Mg2Cd3ZnO6 (P2/m)

The starting structure is that of Mg2ZnO3 (P-3m1), with half of the Zn replaced by Cd and half of the Mg replaced by Cd in one ordered arrangement.

Method
We optimised the atoms and lattice with plane-wave r2SCAN in VASP, keeping the symmetry. We then ran the hybrid PBE0@PBE (GPAW) on the result. For comparison we relaxed it with PBEsol (VASP).

Computing times, on virtual CPUs of a shared Intel Xeon server
Method | k-points | One run
r2SCAN (VASP) | 4×8×3 | not given
r2SCAN (GPAW) | 4×8×3 | 24 min on 8 CPUs
PBEsol (VASP) | 4×8×3 | not given
revTPSS (VASP) | 4×8×3 | not given
PBE0@PBE (GPAW) | 3×4×2 | 2.3 min on 6 CPUs
One run is the wall time to compute the 12-atom cell from scratch, at fixed geometry with those k-points, plus any analysis of its bands, orbitals and charges, which differs between methods.

A machine-learned potential finds that this structure, once disturbed, distorts and gains at least 10 meV per atom.

Structure
The crystal is monoclinic (P2/m). Its primitive cell in extended XYZ format, in Å:
12
Lattice="0 -0.089 5.5938 -3.1876 0 0 0 -8.0078 -0.004" pbc="T T T"
O -1.594 -1.155 1.234
O 0 -6.442 1.624
O 0 -4.004 -0.002
O 0 -1.655 3.966
O -1.594 -6.942 4.356
O -1.594 -4.048 2.795
Mg -1.594 -5.233 1.046
Mg -1.594 -2.863 4.544
Zn -1.594 -0.045 2.797
Cd 0 -2.648 1.88
Cd 0 0 0
Cd 0 -5.448 3.71

Mg has 5 O at 2.08 to 2.27 Å; Cd has 6 O at 2.26 to 2.32 Å.

Properties
Property | r2SCAN | PBE0@PBE | PBEsol
Band gap (eV) | 0.78 | 2.21 | 0.18
Formation energy (eV/atom) | −1.770 | n/a | −1.596
Volume per atom (Å³) | 11.90 | n/a | 11.82
Harmonic-mean electron mass (m_e) | 0.214 | n/a | n/a
Highest TO phonon at Γ (cm⁻¹) | n/a | n/a | 526

In r2SCAN the gap is indirect; the valence edge is mainly O p and Cd d; the conduction edge is mainly Cd s and O s.

Stability
At 0 K, PBEsol finds it unstable, with imaginary vibration at the zone centre (down to 77i cm⁻¹).